Relaxed structures: In3Ga3PSb5

One point defect at a time was put into In3Ga3PSb5: In vacancy (next to 4 Sb); P-on-Sb antisite (site 1 of 3); Ga-on-Sb antisite (site 2 of 3). The perfect cell has 24 atoms. Its lattice was held, and the atoms relaxed.

In3Ga3PSb5 (Pmm2), relaxed in r2SCAN:
{"group": "Pmm2", "cell": {"a": 4.392, "b": 13.265, "c": 6.244}, "sites": [["Ga", "1d", 0.5, 0.5, 0.5334], ["Ga", "2h", 0.5, 0.1699, 0.4938], ["In", "1a", 0, 0, 0.9922], ["In", "2g", 0, 0.3492, 0.9899], ["P", "1b", 0, 0.5, 0.7322], ["Sb", "1c", 0.5, 0, 0.2672], ["Sb", "2g", 0, 0.1733, 0.7342], ["Sb", "2h", 0.5, 0.341, 0.2697]]}

In3Ga3PSb5 (Pmm2), relaxed in PBEsol:
{"group": "Pmm2", "cell": {"a": 4.374, "b": 13.212, "c": 6.205}, "sites": [["Ga", "1d", 0.5, 0.5, 0.5349], ["Ga", "2h", 0.5, 0.17, 0.4934], ["In", "1a", 0, 0, 0.9914], ["In", "2g", 0, 0.3497, 0.9899], ["P", "1b", 0, 0.5, 0.7314], ["Sb", "1c", 0.5, 0, 0.2671], ["Sb", "2g", 0, 0.1737, 0.7346], ["Sb", "2h", 0.5, 0.3413, 0.2697]]}

A neutral In vacancy (next to 4 Sb) in In3Ga3PSb5 (Pmm2), 24-atom cell, relaxed in r2SCAN:
{"group": "Amm2", "cell": {"a": 13.265, "b": 8.783, "c": 12.488}, "sites": [["Ga", "4e", 0.5, 0.2489, 0.2334], ["Ga", "8f", 0.1603, 0.2484, 0.7532], ["In", "2a", 0, 0, 0.9924], ["In", "4c", 0.3373, 0, 0.511], ["In", "4c", 0.347, 0, 0.004], ["P", "2b", 0.5, 0, 0.1316], ["P", "2b", 0.5, 0, 0.6318], ["Sb", "4c", 0.1435, 0, 0.6254], ["Sb", "4c", 0.17, 0, 0.1314], ["Sb", "4d", 0, 0.2108, 0.3825], ["Sb", "8f", 0.337, 0.2485, 0.3629]]}

A neutral In vacancy (next to 4 Sb) in In3Ga3PSb5 (Pmm2), 24-atom cell, relaxed in PBEsol:
{"group": "Amm2", "cell": {"a": 13.212, "b": 8.747, "c": 12.409}, "sites": [["Ga", "4e", 0.5, 0.2494, 0.2329], ["Ga", "8f", 0.1578, 0.2472, 0.7536], ["In", "2a", 0, 0, 0.99], ["In", "4c", 0.3355, 0, 0.5114], ["In", "4c", 0.3467, 0, 0.0044], ["P", "2b", 0.5, 0, 0.1318], ["P", "2b", 0.5, 0, 0.6309], ["Sb", "4c", 0.1373, 0, 0.6222], ["Sb", "4c", 0.1689, 0, 0.1316], ["Sb", "4d", 0, 0.2022, 0.3875], ["Sb", "8f", 0.3357, 0.2486, 0.3622]]}

A neutral P-on-Sb antisite (site 1 of 3) in In3Ga3PSb5 (Pmm2), 24-atom cell, relaxed in r2SCAN:
{"group": "Amm2", "cell": {"a": 13.265, "b": 8.783, "c": 12.488}, "sites": [["Ga", "2b", 0.5, 0, 0.4849], ["Ga", "2b", 0.5, 0, 0.9867], ["Ga", "4c", 0.1538, 0, 0.0075], ["Ga", "4c", 0.1686, 0, 0.5023], ["In", "4d", 0, 0.2334, 0.2428], ["In", "8f", 0.3472, 0.2494, 0.7573], ["P", "2a", 0, 0, 0.1149], ["P", "4e", 0.5, 0.2499, 0.3847], ["Sb", "2a", 0, 0, 0.6173], ["Sb", "4c", 0.3338, 0, 0.1155], ["Sb", "4c", 0.3399, 0, 0.6156], ["Sb", "8f", 0.1682, 0.2498, 0.8825]]}

A neutral P-on-Sb antisite (site 1 of 3) in In3Ga3PSb5 (Pmm2), 24-atom cell, relaxed in PBEsol:
{"group": "Amm2", "cell": {"a": 13.212, "b": 8.747, "c": 12.409}, "sites": [["Ga", "2b", 0.5, 0, 0.4843], ["Ga", "2b", 0.5, 0, 0.9864], ["Ga", "4c", 0.1537, 0, 0.0077], ["Ga", "4c", 0.1687, 0, 0.5023], ["In", "4d", 0, 0.2332, 0.2429], ["In", "8f", 0.3476, 0.2494, 0.7573], ["P", "2a", 0, 0, 0.1152], ["P", "4e", 0.5, 0.2499, 0.3851], ["Sb", "2a", 0, 0, 0.6175], ["Sb", "4c", 0.3337, 0, 0.1154], ["Sb", "4c", 0.34, 0, 0.6156], ["Sb", "8f", 0.1684, 0.2496, 0.8824]]}

A neutral Ga-on-Sb antisite (site 2 of 3) in In3Ga3PSb5 (Pmm2), 24-atom cell, relaxed in r2SCAN:
24
Lattice="-4.3916 0 -6.2438 4.3916 0 -6.2438 0 -13.2654 0" pbc="T T T"
In 0 -0.022 -12.483
Ga -2.112 -2.256 -9.301
Ga 2.112 -2.256 -9.301
Ga -2.205 -6.613 -9.168
Ga 2.205 -6.613 -9.168
Ga 0 -2.299 -7.968
Sb 0 -10.999 -7.885
P 0 -6.615 -7.931
In 0 -4.483 -6.45
In 0 -0.168 -6.411
In 0 -8.615 -6.318
Sb -2.192 -8.742 -4.56
Sb 2.192 -8.742 -4.56
Sb -2.149 -4.483 -4.556
Sb 2.149 -4.483 -4.556
Sb -2.15 -0.033 -4.563
Sb 2.15 -0.033 -4.563
Ga -2.193 -11.023 -3.165
Ga 2.193 -11.023 -3.165
P 0 -6.618 -1.66
Sb 0 -2.298 -1.653
Sb 0 -10.989 -1.643
In 0 -8.635 -0.07
In 0 -4.616 -0.023

A neutral Ga-on-Sb antisite (site 2 of 3) in In3Ga3PSb5 (Pmm2), 24-atom cell, relaxed in PBEsol:
24
Lattice="-4.3737 0 -6.2047 4.3737 0 -6.2047 0 -13.2125 0" pbc="T T T"
In 0 -0.023 -12.404
Ga -2.103 -2.249 -9.244
Ga 2.103 -2.249 -9.244
Ga -2.197 -6.584 -9.097
Ga 2.197 -6.584 -9.097
P 0 -6.588 -7.889
Ga 0 -2.299 -7.921
Sb 0 -10.951 -7.831
In 0 -4.474 -6.412
In 0 -0.169 -6.382
In 0 -8.572 -6.279
Sb -2.183 -8.701 -4.531
Sb 2.183 -8.701 -4.531
Sb -2.134 -4.468 -4.529
Sb 2.134 -4.468 -4.529
Sb -2.134 -0.034 -4.536
Sb 2.134 -0.034 -4.536
Ga -2.185 -10.976 -3.148
Ga 2.185 -10.976 -3.148
P 0 -6.588 -1.652
Sb 0 -10.943 -1.629
Sb 0 -2.294 -1.642
In 0 -8.594 -0.07
In 0 -4.603 -0.017
